Relaxed structures: Ag2CdSiSSe3

In Ag2CdSiSSe3, every Cd atom was replaced by Ca, Cu or Zn. Each began in the structure of Ag2CdSiSSe3, and the atoms and the lattice relaxed within its symmetry.

Ag2CdSiSSe3 (Cm), relaxed in BEEF-vdW (VASP):
{"group": "Cm", "cell": {"a": 8.246, "b": 8.34, "c": 7.326, "beta": 123.67}, "sites": [["Ag", "4b", 0.4936, 0.2669, 0.0001], ["Cd", "2a", 0.4991, 0, 0.487], ["S", "2a", 0.1104, 0, 0.2763], ["Se", "2a", 0.1626, 0.5, 0.2478], ["Se", "4b", 0.1066, 0.2195, 0.7159], ["Si", "2a", 0.0006, 0, 0.4828]]}

Ag2CdSiSSe3 (Cm), relaxed in r2SCANh (VASP):
{"group": "Cm", "cell": {"a": 8.08, "b": 8.181, "c": 7.183, "beta": 123.71}, "sites": [["Ag", "4b", 0.4947, 0.267, 0.0002], ["Cd", "2a", 0.4973, 0, 0.486], ["S", "2a", 0.1106, 0, 0.2745], ["Se", "2a", 0.1606, 0.5, 0.2477], ["Se", "4b", 0.1075, 0.2208, 0.7167], ["Si", "2a", 0.0001, 0, 0.4839]]}

Ag2CaSiSSe3 (Cm), relaxed in BEEF-vdW (VASP):
{"group": "Cm", "cell": {"a": 8.951, "b": 8.785, "c": 7.02, "beta": 128.81}, "sites": [["Ag", "4b", 0.0061, 0.2365, 0.9989], ["Ca", "2a", 0.0228, 0.5, 0.5477], ["S", "2a", 0.4016, 0.5, 0.7249], ["Se", "2a", 0.3258, 0, 0.7588], ["Se", "4b", 0.3846, 0.285, 0.2678], ["Si", "2a", 0.4955, 0.5, 0.5093]]}

Ag2CuSiSSe3 (Cm), relaxed in PBEsol (our DFT code):
{"group": "Cm", "cell": {"a": 7.528, "b": 7.733, "c": 7.065, "beta": 122.1}, "sites": [["Ag", "4b", 0.4969, 0.269, 0.9992], ["Cu", "2a", 0.0147, 0.5, 0.5187], ["S", "2a", 0.3671, 0.5, 0.7178], ["Se", "2a", 0.361, 0, 0.7395], ["Se", "4b", 0.3947, 0.2549, 0.293], ["Si", "2a", 0.001, 0, 0.514]]}

Ag2CuSiSSe3 (Cm), relaxed in BEEF-vdW (VASP):
{"group": "Cm", "cell": {"a": 7.748, "b": 7.972, "c": 7.269, "beta": 122.07}, "sites": [["Ag", "4b", 0.0031, 0.2329, 0.0005], ["Cu", "2a", 0.4841, 0, 0.4807], ["S", "2a", 0.1295, 0, 0.2877], ["Se", "2a", 0.1477, 0.5, 0.2675], ["Se", "4b", 0.1027, 0.2396, 0.7016], ["Si", "2a", 0.5, 0.5, 0.4857]]}

Ag2ZnSiSSe3 (Cm), relaxed in BEEF-vdW (VASP):
{"group": "Cm", "cell": {"a": 7.824, "b": 7.943, "c": 7.411, "beta": 121.57}, "sites": [["Ag", "4b", 0.4993, 0.2691, 0.9993], ["S", "2a", 0.1261, 0, 0.2862], ["Se", "2a", 0.1513, 0.5, 0.2617], ["Se", "4b", 0.103, 0.2336, 0.7045], ["Si", "2a", 0.4994, 0.5, 0.4844], ["Zn", "2a", 0.4917, 0, 0.4859]]}

Ag2ZnSiSSe3 (Cm), relaxed in r2SCANh (VASP):
{"group": "Cm", "cell": {"a": 7.684, "b": 7.788, "c": 7.269, "beta": 121.66}, "sites": [["Ag", "4b", 0.4979, 0.2703, 0.9991], ["S", "2a", 0.1278, 0, 0.2857], ["Se", "2a", 0.151, 0.5, 0.261], ["Se", "4b", 0.103, 0.2353, 0.7056], ["Si", "2a", 0.0002, 0, 0.4861], ["Zn", "2a", 0.4924, 0, 0.4835]]}

Ag2CuSiSSe3 (Cm), held on the lattice of Ag2CdSiSSe3, relaxed in r2SCAN (our DFT code):
{"group": "Cm", "cell": {"a": 8.094, "b": 8.193, "c": 7.188, "beta": 123.75}, "sites": [["Ag", "4b", 0.4995, 0.2631, 0.0017], ["Cu", "2a", 0.0177, 0.5, 0.5191], ["S", "2a", 0.3724, 0.5, 0.7132], ["Se", "2a", 0.3455, 0, 0.7282], ["Se", "4b", 0.3969, 0.2628, 0.2981], ["Si", "2a", 0.4987, 0.5, 0.5143]]}

Ag2CuSiSSe3 (Cm), held on the lattice of Ag2CdSiSSe3, relaxed in PBEsol (our DFT code):
{"group": "Cm", "cell": {"a": 8.05, "b": 8.153, "c": 7.076, "beta": 124.18}, "sites": [["Ag", "4b", 0.4984, 0.263, 0.0006], ["Cu", "2a", 0.0191, 0.5, 0.5195], ["S", "2a", 0.3719, 0.5, 0.719], ["Se", "2a", 0.3517, 0, 0.7328], ["Se", "4b", 0.3943, 0.2593, 0.2936], ["Si", "2a", 0.4989, 0.5, 0.5145]]}

Ag2CuSiSSe3 (Cm), held on the lattice of Ag2CdSiSSe3, relaxed in BEEF-vdW (VASP):
{"group": "Cm", "cell": {"a": 8.246, "b": 8.34, "c": 7.326, "beta": 123.67}, "sites": [["Ag", "4b", 0.4992, 0.2617, 0.0019], ["Cu", "2a", 0.0184, 0.5, 0.5185], ["S", "2a", 0.3749, 0.5, 0.7112], ["Se", "2a", 0.3417, 0, 0.7257], ["Se", "4b", 0.3976, 0.2652, 0.2999], ["Si", "2a", 0.4984, 0.5, 0.5151]]}
